Relaxed structures: Pt3Ge2

The amount of Bi in Pt3Ge2 was varied, by putting it in place of one Ge atom (7-fold site) in cells of 30, 20 and 10 atoms. In each cell the atoms and the lattice relaxed.

Pt3Ge2 (Cmcm), relaxed in PBEsol (GPAW):
{"group": "Cmcm", "cell": {"a": 3.471, "b": 12.141, "c": 7.589}, "sites": [["Ge", "4b", 0, 0.5, 0], ["Ge", "4c", 0, 0.2436, 0.25], ["Pt", "4c", 0, 0.034, 0.25], ["Pt", "8f", 0, 0.1603, 0.5584]]}

Bi substituting for Ge (7-fold site) in Pt3Ge2 (Cmcm), 8.33% Bi, relaxed in PBEsol (GPAW):
{"group": "Amm2", "cell": {"a": 7.612, "b": 10.468, "c": 12.34}, "sites": [["Bi", "2b", 0.5, 0, 0.5858], ["Ge", "2a", 0, 0, 0.089], ["Ge", "4c", 0.2487, 0, 0.8314], ["Ge", "4d", 0, 0.169, 0.5911], ["Ge", "4e", 0.5, 0.1601, 0.072], ["Ge", "8f", 0.2475, 0.1651, 0.3378], ["Pt", "2a", 0, 0, 0.2947], ["Pt", "2b", 0.5, 0, 0.3602], ["Pt", "4c", 0.1827, 0, 0.4899], ["Pt", "4c", 0.3082, 0, 0.1711], ["Pt", "4d", 0, 0.1615, 0.8017], ["Pt", "4e", 0.5, 0.1655, 0.8652], ["Pt", "8f", 0.1905, 0.1645, 0.9916], ["Pt", "8f", 0.301, 0.1888, 0.677]]}

Bi substituting for Ge (7-fold site) in Pt3Ge2 (Cmcm), 12.5% Bi, relaxed in PBEsol (GPAW):
20
Lattice="-1.7909 6.2284 0 6.9276 -0.0662 0 -3.4638 0.0331 -7.6626" pbc="T T T"
Ge -1.73 0.231 -7.648
Ge -0.041 6.019 -7.649
Pt -3.598 1.969 -7.203
Pt 0.195 1.931 -7.13
Ge -1.685 3.221 -5.86
Pt -1.748 5.803 -5.75
Pt 1.716 5.77 -5.743
Ge 1.779 3.188 -5.634
Pt 3.659 1.898 -4.364
Pt -0.134 1.936 -4.291
Ge 1.733 0.198 -3.846
Ge 3.423 5.986 -3.845
Pt -1.587 4.289 -3.457
Pt 1.364 4.284 -3.426
Pt 3.535 0.338 -1.916
Pt -0.075 0.387 -1.916
Ge -0.138 2.907 -1.916
Bi 3.356 3.091 -1.916
Pt 5.341 4.223 -0.374
Pt 1.364 4.284 -0.406

Bi substituting for Ge (7-fold site) in Pt3Ge2 (Cmcm), 25% Bi, relaxed in PBEsol (GPAW) (doubtful):
10
Lattice="3.4728 0 0 1.7364 6.1558 0 0 0 7.9944" pbc="T T T"
Ge 1.736 0.03 0.013
Pt 3.473 1.929 0.528
Ge 1.736 3.134 1.999
Pt 1.736 5.807 1.999
Pt 3.473 1.929 3.469
Ge 1.736 0.03 3.984
Pt 1.736 4.252 4.229
Pt 3.473 0.238 5.996
Bi 3.473 3.021 5.996
Pt 1.736 4.252 7.763
